Relaxed structures: GaAl3BAs5

Films of GaAl3BAs5 with (11-20) faces were cut to different thicknesses. Each has the bulk's composition, and bare surfaces. Indices refer to the conventional cell of the ordered crystal (R3m). The in-plane lattice was held at the bulk's, and all atoms relaxed.

GaAl3BAs5 (R3m), relaxed in HSE06:
{"group": "R3m", "cell": {"a": 3.898, "c": 48.072}, "sites": [["Al", "3a", 0, 0, 0.4015], ["Al", "3a", 0, 0, 0.5962], ["Al", "3a", 0, 0, 0.9988], ["As", "3a", 0, 0, 0.1553], ["As", "3a", 0, 0, 0.3505], ["As", "3a", 0, 0, 0.5449], ["As", "3a", 0, 0, 0.753], ["As", "3a", 0, 0, 0.9478], ["B", "3a", 0, 0, 0.1982], ["Ga", "3a", 0, 0, 0.8038]]}

GaAl3BAs5 (R3m), relaxed in PBEsol:
{"group": "R3m", "cell": {"a": 3.89, "c": 48.001}, "sites": [["Al", "3a", 0, 0, 0.4016], ["Al", "3a", 0, 0, 0.596], ["Al", "3a", 0, 0, 0.9988], ["As", "3a", 0, 0, 0.1553], ["As", "3a", 0, 0, 0.3506], ["As", "3a", 0, 0, 0.5447], ["As", "3a", 0, 0, 0.7532], ["As", "3a", 0, 0, 0.9478], ["B", "3a", 0, 0, 0.1982], ["Ga", "3a", 0, 0, 0.8039]]}

GaAl3BAs5 (R3m), relaxed in r2SCAN+D4:
{"group": "R3m", "cell": {"a": 3.886, "c": 47.846}, "sites": [["Al", "3a", 0, 0, 0.0011], ["Al", "3a", 0, 0, 0.4037], ["Al", "3a", 0, 0, 0.5985], ["As", "3a", 0, 0, 0.0521], ["As", "3a", 0, 0, 0.247], ["As", "3a", 0, 0, 0.4551], ["As", "3a", 0, 0, 0.6495], ["As", "3a", 0, 0, 0.8449], ["B", "3a", 0, 0, 0.8018], ["Ga", "3a", 0, 0, 0.1962]]}

The (11-20) surface of GaAl3BAs5 (R3m), 3.9 Å film, relaxed in HSE06:
20
Lattice="16.1814 -0.0016 0 -0.9385 6.6865 0 0 0 14.9449" pbc="T T F"
As 15.032 1.232 6.165
As 1.712 4.102 6.198
As 11.245 5.025 6.17
As 8.25 2.228 6.275
As 4.893 6.62 6.955
Ga 9.113 4.323 7.129
Al 12.965 0.413 7.183
B 6.491 1.856 7.218
Al -0.356 3.289 7.216
Al 2.59 6.009 7.413
Al 3.06 2.665 7.531
B 6.021 5.199 7.727
Al -0.826 6.632 7.729
Ga 9.582 0.98 7.816
Al 12.495 3.756 7.762
As 5.362 3.277 7.989
As 2.181 0.759 8.747
As 7.781 5.572 8.67
As 11.715 1.682 8.775
As 14.563 4.576 8.779

The (11-20) surface of GaAl3BAs5 (R3m), 3.9 Å film, relaxed in PBEsol:
20
Lattice="16.1573 0.0001 0 -0.9364 6.6716 0 0 0 14.9449" pbc="T T F"
As 14.993 1.247 6.148
As 1.688 4.119 6.187
As 11.229 5 6.153
As 8.244 2.221 6.275
As 4.887 6.618 6.972
Ga 9.117 4.301 7.145
Al 12.96 0.38 7.212
B 6.491 1.854 7.226
Al -0.356 3.277 7.247
Al 2.577 6.009 7.43
Al 3.045 2.674 7.515
Al 12.492 3.716 7.733
B 6.023 5.19 7.719
Al -0.824 6.613 7.698
Ga 9.585 0.965 7.8
As 5.355 3.282 7.972
As 7.776 5.557 8.67
As 2.156 0.783 8.758
As 11.698 1.664 8.792
As 14.525 4.583 8.797

The (11-20) surface of GaAl3BAs5 (R3m), 3.9 Å film, relaxed in r2SCAN:
20
Lattice="16.1564 -0.0066 0 -0.9391 6.691 0 0 0 14.9449" pbc="T T F"
As 15.008 1.226 6.172
As 1.707 4.106 6.205
As 11.224 5.024 6.176
As 8.247 2.229 6.285
As 4.882 6.621 6.963
Ga 9.102 4.321 7.131
Al 12.938 0.412 7.175
B 6.485 1.851 7.22
Al -0.362 3.293 7.208
Al 2.582 6.014 7.412
Al 3.051 2.668 7.533
B 6.015 5.196 7.725
Al -0.832 6.638 7.737
Ga 9.572 0.976 7.814
Al 12.468 3.758 7.77
As 5.352 3.276 7.982
As 2.176 0.76 8.74
As 7.777 5.574 8.66
As 11.694 1.678 8.769
As 14.539 4.572 8.773

The (11-20) surface of GaAl3BAs5 (R3m), 3.9 Å film, relaxed in r2SCAN+D4:
20
Lattice="16.106 -0.005 0 -0.9355 6.6654 0 0 0 14.9449" pbc="T T F"
As 14.96 1.225 6.164
As 1.699 4.094 6.196
As 11.192 5.004 6.168
As 8.224 2.22 6.276
As 4.869 6.592 6.953
Ga 9.075 4.307 7.129
Al 12.898 0.411 7.176
B 6.467 1.842 7.216
Al -0.364 3.283 7.207
Al 2.572 5.993 7.413
Al 3.039 2.66 7.532
B 5.999 5.175 7.729
Al -0.831 6.616 7.738
Ga 9.543 0.974 7.816
Al 12.43 3.744 7.769
As 5.337 3.259 7.992
As 2.167 0.761 8.749
As 7.757 5.552 8.668
As 11.66 1.671 8.777
As 14.492 4.558 8.781

The (11-20) surface of GaAl3BAs5 (R3m), 5.8 Å film, relaxed in HSE06:
30
Lattice="16.1814 -0.0016 0 -0.9385 6.6865 0 0 0 16.8897" pbc="T T F"
As 15.238 0.964 6.153
As 1.986 3.728 6.168
As 11.408 4.836 6.187
As 8.208 2.206 6.315
Al 12.963 0.403 6.786
Al -0.325 3.208 6.779
Ga 9.096 4.381 6.801
Al 2.477 5.92 6.934
As 4.843 6.657 7.192
B 6.609 1.924 7.577
Al 15.918 0.26 8.445
As 2.164 0.655 8.445
Ga 9.282 1.504 8.445
As 11.77 1.687 8.445
Al 2.85 3.048 8.445
As 5.302 3.324 8.445
Al 12.18 4.113 8.445
As 14.641 4.498 8.445
B 5.906 5.314 8.445
As 7.906 5.745 8.445
B 6.609 1.924 9.313
As 4.843 6.657 9.698
Al 2.477 5.92 9.956
Al 12.963 0.403 10.104
Al -0.325 3.208 10.111
Ga 9.096 4.381 10.089
As 8.208 2.206 10.574
As 15.238 0.964 10.737
As 1.986 3.728 10.722
As 11.408 4.836 10.702

The (11-20) surface of GaAl3BAs5 (R3m), 5.8 Å film, relaxed in PBEsol:
30
Lattice="16.1573 0.0001 0 -0.9364 6.6716 0 0 0 16.8897" pbc="T T F"
As 15.216 0.951 6.139
As 1.986 3.7 6.158
As 11.397 4.807 6.174
As 8.192 2.2 6.311
Al 12.948 0.385 6.814
Al -0.322 3.186 6.804
Ga 9.1 4.366 6.822
Al 2.47 5.891 6.957
As 4.848 6.652 7.185
B 6.598 1.935 7.567
Al 15.869 0.286 8.445
As 2.147 0.67 8.445
Ga 9.256 1.52 8.445
As 11.736 1.692 8.445
Al 2.833 3.07 8.445
As 5.301 3.333 8.445
Al 12.146 4.124 8.445
As 14.61 4.503 8.445
B 5.913 5.317 8.445
As 7.908 5.746 8.445
B 6.598 1.935 9.323
As 4.848 6.652 9.705
Al 2.47 5.891 9.933
Al 12.948 0.385 10.076
Al -0.322 3.186 10.086
Ga 9.1 4.366 10.067
As 8.192 2.2 10.578
As 1.986 3.7 10.732
As 11.397 4.807 10.716
As 15.216 0.951 10.75

The (11-20) surface of GaAl3BAs5 (R3m), 5.8 Å film, relaxed in r2SCAN:
30
Lattice="16.1564 -0.0066 0 -0.9391 6.691 0 0 0 16.8897" pbc="T T F"
As 15.207 0.964 6.157
As 1.972 3.734 6.171
As 11.387 4.834 6.19
As 8.206 2.206 6.321
Al 12.936 0.397 6.781
Al -0.336 3.214 6.771
Ga 9.087 4.377 6.803
Al 2.468 5.923 6.935
As 4.835 6.657 7.187
B 6.603 1.925 7.576
Al 15.891 0.255 8.445
As 2.159 0.656 8.445
Ga 9.279 1.495 8.445
As 11.754 1.683 8.445
Al 2.838 3.051 8.445
As 5.291 3.327 8.445
Al 12.161 4.11 8.445
As 14.617 4.496 8.445
B 5.905 5.312 8.445
As 7.906 5.742 8.445
B 6.603 1.925 9.314
As 4.835 6.657 9.703
Al 2.468 5.923 9.955
Al 12.936 0.397 10.109
Al -0.336 3.214 10.118
Ga 9.087 4.377 10.086
As 8.206 2.206 10.569
As 15.207 0.964 10.733
As 1.972 3.734 10.719
As 11.387 4.834 10.7

The (11-20) surface of GaAl3BAs5 (R3m), 5.8 Å film, relaxed in r2SCAN+D4:
30
Lattice="16.106 -0.005 0 -0.9355 6.6654 0 0 0 16.8897" pbc="T T F"
As 15.162 0.959 6.154
As 1.97 3.72 6.167
As 11.356 4.81 6.188
As 8.181 2.197 6.319
Al 12.894 0.396 6.778
Al -0.335 3.204 6.769
Ga 9.06 4.363 6.803
Al 2.458 5.905 6.934
As 4.821 6.631 7.187
B 6.582 1.917 7.575
Al 15.836 0.26 8.445
As 2.148 0.658 8.445
Ga 9.249 1.495 8.445
As 11.718 1.674 8.445
Al 2.826 3.046 8.445
As 5.274 3.314 8.445
Al 12.123 4.095 8.445
As 14.573 4.481 8.445
B 5.889 5.291 8.445
As 7.886 5.723 8.445
B 6.582 1.917 9.315
As 4.821 6.631 9.703
Al 2.458 5.905 9.955
Al 12.894 0.396 10.111
Al -0.335 3.204 10.121
Ga 9.06 4.363 10.086
As 8.181 2.197 10.571
As 15.162 0.959 10.736
As 1.97 3.72 10.722
As 11.356 4.81 10.702

The (11-20) surface of GaAl3BAs5 (R3m), 7.8 Å film, relaxed in HSE06:
40
Lattice="16.1814 -0.0016 0 -0.9385 6.6865 0 0 0 18.8346" pbc="T T F"
As 15.262 0.985 6.129
As 2.072 3.73 6.139
As 11.291 4.938 6.119
As 8.159 2.219 6.231
Al 12.996 0.437 6.841
As 5.077 6.507 6.836
Al -0.199 3.181 6.869
Ga 9.013 4.418 6.851
Al 2.73 5.866 7.06
B 6.432 1.865 7.238
Al 16.063 0.154 8.299
Ga 9.286 1.363 8.275
Al 2.928 2.85 8.273
Al 12.182 4.111 8.255
As 14.633 4.445 8.441
As 2.318 0.501 8.531
As 11.724 1.716 8.451
As 5.422 3.123 8.524
As 7.826 5.691 8.53
B 5.776 5.403 8.558
B 6.245 2.06 10.277
As 8.295 2.348 10.305
As 1.849 3.845 10.303
As 4.952 6.466 10.311
As 15.102 1.102 10.394
As 11.255 5.059 10.383
Al 15.594 3.497 10.536
Al 12.651 0.768 10.579
Ga 8.817 4.707 10.559
Al 2.459 6.193 10.561
B 5.963 5.208 11.597
Al 3.199 2.523 11.774
Ga 9.483 1.074 11.983
As 5.547 3.164 11.998
Al 12.527 3.781 11.993
Al -0.668 6.524 11.966
As 7.689 5.562 12.603
As 2.541 0.386 12.695
As 11.76 1.595 12.715
As 14.793 4.328 12.705

The (11-20) surface of GaAl3BAs5 (R3m), 7.8 Å film, relaxed in PBEsol:
40
Lattice="16.1573 0.0001 0 -0.9364 6.6716 0 0 0 18.8346" pbc="T T F"
As 15.247 0.979 6.117
As 2.074 3.723 6.124
As 11.269 4.918 6.104
As 8.145 2.198 6.237
Al 12.988 0.422 6.865
Al -0.186 3.165 6.896
Ga 9.008 4.391 6.87
As 5.074 6.506 6.864
Al 2.724 5.844 7.102
B 6.425 1.866 7.257
Al 12.15 4.11 8.247
Al 16.023 0.168 8.299
Ga 9.275 1.361 8.277
Al 2.923 2.862 8.268
As 14.598 4.444 8.443
As 2.3 0.519 8.547
As 11.704 1.714 8.459
As 5.418 3.128 8.525
As 7.819 5.677 8.535
B 5.775 5.387 8.57
B 6.243 2.051 10.265
As 8.287 2.342 10.3
As 1.832 3.855 10.287
As 4.949 6.464 10.309
As 15.066 1.108 10.391
As 11.236 5.05 10.376
Al 15.555 3.504 10.535
Al 12.618 0.774 10.587
Ga 8.807 4.697 10.558
Al 2.455 6.198 10.567
B 5.957 5.202 11.577
Al 3.192 2.508 11.732
Al -0.655 6.501 11.938
Ga 9.477 1.055 11.965
As 5.542 3.17 11.97
Al 12.52 3.757 11.97
As 7.677 5.534 12.598
As 2.542 0.387 12.71
As 11.737 1.582 12.731
As 14.779 4.315 12.718

The (11-20) surface of GaAl3BAs5 (R3m), 7.8 Å film, relaxed in r2SCAN:
40
Lattice="16.1564 -0.0066 0 -0.9391 6.691 0 0 0 18.8346" pbc="T T F"
As 15.234 0.979 6.137
As 2.064 3.73 6.145
As 11.268 4.935 6.128
As 8.161 2.223 6.243
Al 12.968 0.433 6.831
As 5.061 6.511 6.826
Al -0.209 3.184 6.854
Ga 9 4.42 6.857
Al 2.717 5.872 7.043
B 6.42 1.86 7.224
Al 16.039 0.145 8.302
Ga 9.279 1.366 8.283
Al 2.918 2.85 8.278
Al 12.164 4.107 8.26
As 11.71 1.712 8.447
As 14.612 4.441 8.435
As 2.316 0.498 8.521
As 5.409 3.117 8.511
B 5.769 5.412 8.549
As 7.82 5.7 8.527
B 6.238 2.067 10.286
As 8.29 2.354 10.308
As 1.847 3.844 10.314
As 4.94 6.462 10.324
As 15.081 1.095 10.399
As 11.24 5.058 10.388
Al 15.569 3.491 10.533
Al 12.633 0.761 10.575
Ga 8.809 4.711 10.552
Al 2.448 6.195 10.556
B 5.951 5.206 11.611
Al 3.187 2.527 11.792
Ga 9.47 1.075 11.977
As 5.531 3.165 12.009
Al 12.498 3.779 12.004
Al -0.678 6.53 11.981
As 7.691 5.568 12.592
As 2.533 0.384 12.689
As 11.738 1.589 12.707
As 14.764 4.325 12.698

The (11-20) surface of GaAl3BAs5 (R3m), 7.8 Å film, relaxed in r2SCAN+D4:
40
Lattice="16.106 -0.005 0 -0.9355 6.6654 0 0 0 18.8346" pbc="T T F"
As 15.189 0.975 6.135
As 2.06 3.714 6.143
As 11.234 4.914 6.126
As 8.136 2.215 6.24
Al 12.927 0.433 6.833
As 5.048 6.483 6.827
Al -0.207 3.173 6.856
Ga 8.972 4.406 6.86
Al 2.708 5.851 7.046
B 6.401 1.854 7.225
Al 15.987 0.148 8.302
Ga 9.249 1.364 8.281
Al 2.909 2.841 8.276
Al 12.124 4.095 8.259
As 14.566 4.425 8.439
As 2.309 0.497 8.527
As 11.673 1.706 8.451
As 5.393 3.105 8.513
As 7.797 5.679 8.531
B 5.75 5.388 8.551
B 6.218 2.056 10.283
As 8.265 2.346 10.303
As 1.841 3.83 10.307
As 4.925 6.438 10.321
As 15.033 1.092 10.396
As 11.205 5.039 10.384
Al 15.519 3.481 10.533
Al 12.592 0.762 10.576
Ga 8.782 4.697 10.553
Al 2.442 6.174 10.559
B 5.933 5.187 11.61
Al 3.176 2.518 11.789
Ga 9.439 1.074 11.974
As 5.516 3.15 12.007
Al 12.459 3.766 12.002
Al -0.675 6.506 11.979
As 7.669 5.547 12.595
As 2.528 0.382 12.692
As 11.702 1.582 12.708
As 14.721 4.307 12.699
